Computed properties of BaNiAs (P-6m2)

BaNiAs was built from BaPdAs (P-6m2) by replacing Pd by Ni.

The geometry is from r2SCAN (our DFT code, 500 eV cutoff) under symmetry constraints. Single-point runs followed with RPA@r2SCAN (VASP). Values from the hybrid HSE06 (our DFT code) and PBEsol (our DFT code) follow a separate relaxation.

Computing times, on virtual CPUs of a shared AMD EPYC server
Method | k-points | One run
r2SCAN (our DFT code) | 11×11×8 | 36 s on 1 CPU
PBEsol (our DFT code) | 11×11×8 | 27 s on 1 CPU
r2SCAN-L (VASP) | 11×11×8 | not given
rSCAN (GPAW) | 11×11×8 | not given
HSE06 (our DFT code) | 10×10×8 | 33 s on 6 CPUs
RPA@r2SCAN (VASP) | n/a | not given
One run is the wall time to compute the 3-atom cell from scratch, at fixed geometry with those k-points, plus any analysis of its bands, orbitals and charges, which differs between methods. The RPA's time for a cell covers about twenty starts of its program, on the primitive cell and several k-meshes, which count as one run.

The properties listed below are for a state with no moment on Ni. The RPA's numerical error is about 5 meV per atom in a crystal with a clear gap and 15 in one without, or at times three times that, so it doesn't resolve smaller differences. Its formation energies count from magnetic elements whose own energies can be 0.1 to 0.2 eV per atom off. HSE06 tends to make a metal's bands too wide and its moments too large, so a GGA is often nearer to measurement. The density of states is a broadened average over interpolated bands, and can be 20% or more from the value at the Fermi level itself.

data_BaNiAs
_symmetry_space_group_name_H-M 'P-6m2'
_symmetry_Int_Tables_number 187
_cell_length_a 4.131
_cell_length_b 4.131
_cell_length_c 4.854
_cell_angle_alpha 90
_cell_angle_beta 90
_cell_angle_gamma 120
loop_
_atom_site_label
_atom_site_fract_x
_atom_site_fract_y
_atom_site_fract_z
As1 0.6667 0.3333 0.5
Ni1 0.3333 0.6667 0.5
Ba1 0 0 0

Property | r2SCAN | HSE06 | PBEsol | RPA@r2SCAN
Formation energy (eV/atom) | −0.819 | −0.798 | −0.734 | −0.810
Volume per atom (Å³) | 23.92 | 23.82 | 23.05 | n/a
Bulk modulus (GPa) | n/a | 65 | 69 | n/a
Density of states at E_F (states/eV per atom) | 0.91 | 0.35 | 0.95 | n/a
Shear modulus (GPa) | n/a | 26 | 30 | n/a
Debye temperature from elasticity (K) | n/a | 237 | 251 | n/a

It has no band gap in r2SCAN, and the states at the Fermi level are mainly Ni d and As p. It has none in HSE06 either.

At 0 K, r2SCAN finds no imaginary vibration at the zone centre.